Relaxed structures: Cs2PdCl4

The amount of Rb in Cs2PdCl4 was varied, by putting it in place of one Cs atom in cells of 42, 28 and 14 atoms. In each cell the atoms and the lattice relaxed.

Cs2PdCl4 (P4/mmm), relaxed in HSE06:
{"group": "P4/mmm", "cell": {"a": 7.605, "c": 4.694}, "sites": [["Cl", "4j", 0.2152, 0.2152, 0], ["Cs", "2e", 0, 0.5, 0.5], ["Pd", "1a", 0, 0, 0]]}

Cs2PdCl4 (P4/mmm), relaxed in r2SCAN:
{"group": "P4/mmm", "cell": {"a": 7.527, "c": 4.656}, "sites": [["Cl", "4j", 0.2183, 0.2183, 0], ["Cs", "2e", 0, 0.5, 0.5], ["Pd", "1a", 0, 0, 0]]}

Rb substituting for Cs in Cs2PdCl4 (P4/mmm), 8.33% Rb, relaxed in HSE06:
{"group": "Fmmm", "cell": {"a": 15.1, "b": 15.24, "c": 28.029}, "sites": [["Cl", "32p", 0.1389, 0.107, 0.4193], ["Cl", "32p", 0.1419, 0.1076, 0.2503], ["Cl", "32p", 0.1439, 0.1073, 0.0833], ["Cs", "4a", 0, 0, 0], ["Cs", "8e", 0.25, 0.25, 0], ["Cs", "8i", 0, 0, 0.1666], ["Cs", "8i", 0, 0, 0.3343], ["Cs", "16j", 0.25, 0.25, 0.166], ["Pd", "8d", 0.25, 0, 0.25], ["Pd", "16n", 0.2475, 0, 0.418], ["Rb", "4b", 0, 0, 0.5]]}

Rb substituting for Cs in Cs2PdCl4 (P4/mmm), 8.33% Rb, relaxed in PBEsol:
{"group": "Fmmm", "cell": {"a": 14.691, "b": 14.822, "c": 27.517}, "sites": [["Cl", "32p", 0.1368, 0.1092, 0.0808], ["Cl", "32p", 0.1398, 0.1098, 0.2498], ["Cl", "32p", 0.1416, 0.1094, 0.4167], ["Cs", "4b", 0, 0, 0.5], ["Cs", "8e", 0.25, 0.25, 0], ["Cs", "8i", 0, 0, 0.1658], ["Cs", "8i", 0, 0, 0.3334], ["Cs", "16j", 0.25, 0.25, 0.166], ["Pd", "8d", 0.25, 0, 0.25], ["Pd", "16n", 0.2477, 0, 0.082], ["Rb", "4a", 0, 0, 0]]}

Rb substituting for Cs in Cs2PdCl4 (P4/mmm), 8.33% Rb, relaxed in r2SCAN:
{"group": "Fmmm", "cell": {"a": 14.939, "b": 15.093, "c": 27.779}, "sites": [["Cl", "32p", 0.1371, 0.1084, 0.4196], ["Cl", "32p", 0.1404, 0.1091, 0.2503], ["Cl", "32p", 0.1424, 0.1087, 0.0832], ["Cs", "4a", 0, 0, 0], ["Cs", "8e", 0.25, 0.25, 0], ["Cs", "8i", 0, 0, 0.1665], ["Cs", "8i", 0, 0, 0.3343], ["Cs", "16j", 0.25, 0.25, 0.1659], ["Pd", "8d", 0.25, 0, 0.25], ["Pd", "16n", 0.2474, 0, 0.4183], ["Rb", "4b", 0, 0, 0.5]]}

Rb substituting for Cs in Cs2PdCl4 (P4/mmm), 12.5% Rb, relaxed in HSE06:
{"group": "Fmmm", "cell": {"a": 15.046, "b": 15.255, "c": 18.639}, "sites": [["Cl", "32p", 0.1386, 0.107, 0.3788], ["Cl", "32p", 0.1437, 0.1073, 0.1256], ["Cs", "4a", 0, 0, 0], ["Cs", "8e", 0.25, 0.25, 0], ["Cs", "8f", 0.25, 0.25, 0.25], ["Cs", "8i", 0, 0, 0.251], ["Pd", "16n", 0.2475, 0, 0.3766], ["Rb", "4b", 0, 0, 0.5]]}

Rb substituting for Cs in Cs2PdCl4 (P4/mmm), 12.5% Rb, relaxed in PBEsol:
{"group": "Fmmm", "cell": {"a": 14.643, "b": 14.839, "c": 18.303}, "sites": [["Cl", "32p", 0.1366, 0.1092, 0.3786], ["Cl", "32p", 0.1414, 0.1094, 0.1254], ["Cs", "4a", 0, 0, 0], ["Cs", "8e", 0.25, 0.25, 0], ["Cs", "8f", 0.25, 0.25, 0.25], ["Cs", "8i", 0, 0, 0.2508], ["Pd", "16n", 0.2477, 0, 0.3766], ["Rb", "4b", 0, 0, 0.5]]}

Rb substituting for Cs in Cs2PdCl4 (P4/mmm), 12.5% Rb, relaxed in r2SCAN:
{"group": "Fmmm", "cell": {"a": 14.883, "b": 15.114, "c": 18.465}, "sites": [["Cl", "32p", 0.1368, 0.1084, 0.3791], ["Cl", "32p", 0.1422, 0.1087, 0.1254], ["Cs", "4a", 0, 0, 0], ["Cs", "8e", 0.25, 0.25, 0], ["Cs", "8f", 0.25, 0.25, 0.25], ["Cs", "8i", 0, 0, 0.2508], ["Pd", "16n", 0.2473, 0, 0.3769], ["Rb", "4b", 0, 0, 0.5]]}

Rb substituting for Cs in Cs2PdCl4 (P4/mmm), 25% Rb, relaxed in HSE06:
{"group": "Fmmm", "cell": {"a": 9.25, "b": 14.876, "c": 15.296}, "sites": [["Cl", "32p", 0.2428, 0.1398, 0.1067], ["Cs", "4b", 0, 0, 0.5], ["Cs", "8c", 0, 0.25, 0.25], ["Pd", "8e", 0.25, 0.25, 0], ["Rb", "4a", 0, 0, 0]]}

Rb substituting for Cs in Cs2PdCl4 (P4/mmm), 25% Rb, relaxed in PBEsol:
{"group": "Fmmm", "cell": {"a": 9.084, "b": 14.489, "c": 14.882}, "sites": [["Cl", "32p", 0.2431, 0.1377, 0.1088], ["Cs", "4b", 0, 0, 0.5], ["Cs", "8c", 0, 0.25, 0.25], ["Pd", "8e", 0.25, 0.25, 0], ["Rb", "4a", 0, 0, 0]]}

Rb substituting for Cs in Cs2PdCl4 (P4/mmm), 25% Rb, relaxed in r2SCAN:
{"group": "Fmmm", "cell": {"a": 9.156, "b": 14.705, "c": 15.167}, "sites": [["Cl", "32p", 0.2422, 0.1381, 0.108], ["Cs", "4b", 0, 0, 0.5], ["Cs", "8c", 0, 0.25, 0.25], ["Pd", "8e", 0.25, 0.25, 0], ["Rb", "4a", 0, 0, 0]]}
